Relaxed structures: HfO2

Films of HfO2 with (100) faces were cut to different thicknesses. Each has the bulk's composition, and bare surfaces. The in-plane lattice was held at the bulk's, and all atoms relaxed.

HfO2 (P42/nmc), relaxed in PBEsol (Quantum ESPRESSO):
{"group": "P4_2/nmc", "origin": 2, "cell": {"a": 3.565, "c": 5.144}, "sites": [["Hf", "2b", 0.25, 0.75, 0.75], ["O", "4d", 0.25, 0.25, 0.4534]]}

The (100) surface of HfO2 (P42/nmc), 3.6 Å film, relaxed in PBEsol (Quantum ESPRESSO):
6
Lattice="3.5649 0 0 0 5.1446 0 0 0 14.7761" pbc="T T F"
O 1.782 1.198 6.446
O 1.782 3.947 6.446
Hf 0 0 6.903
Hf 1.782 2.572 7.873
O 0 1.375 8.33
O 0 3.77 8.33

The (100) surface of HfO2 (P42/nmc), 5.3 Å film, relaxed in PBEsol (Quantum ESPRESSO):
9
Lattice="3.5649 0 0 0 5.1446 0 0 0 16.5522" pbc="T T F"
O 1.782 4.059 6.435
O 1.782 1.363 6.54
Hf 0 0.016 6.667
O 0 1.26 8.276
Hf 1.782 2.534 8.276
O 0 3.826 8.276
Hf 0 0.016 9.885
O 1.782 1.363 10.012
O 1.782 4.059 10.117

The (100) surface of HfO2 (P42/nmc), 7.1 Å film, relaxed in PBEsol (Quantum ESPRESSO):
12
Lattice="3.5649 0 0 0 5.1446 0 0 0 18.3283" pbc="T T F"
O 1.782 3.487 6.338
O 1.782 0.742 6.395
Hf 0 4.626 6.747
Hf 1.782 2.104 7.858
O 0 3.208 8.143
O 0 0.741 8.315
O 1.782 1.831 10.014
O 1.782 4.509 10.185
Hf 0 0.468 10.47
Hf 1.782 3.091 11.581
O 0 1.83 11.933
O 0 4.23 11.991

The (100) surface of HfO2 (P42/nmc), 8.9 Å film, relaxed in PBEsol (Quantum ESPRESSO):
15
Lattice="3.5649 0 0 0 5.1446 0 0 0 20.1044" pbc="T T F"
O 1.782 3.929 6.418
O 1.782 1.226 6.472
Hf 0 5.067 6.708
Hf 1.782 2.537 8.061
O 0 3.725 8.249
O 0 1.189 8.262
Hf 0 0.151 10.052
O 1.782 1.785 10.052
O 1.782 4.368 10.052
O 0 1.189 11.842
O 0 3.725 11.855
Hf 1.782 2.537 12.043
Hf 0 5.067 13.396
O 1.782 1.226 13.632
O 1.782 3.929 13.687
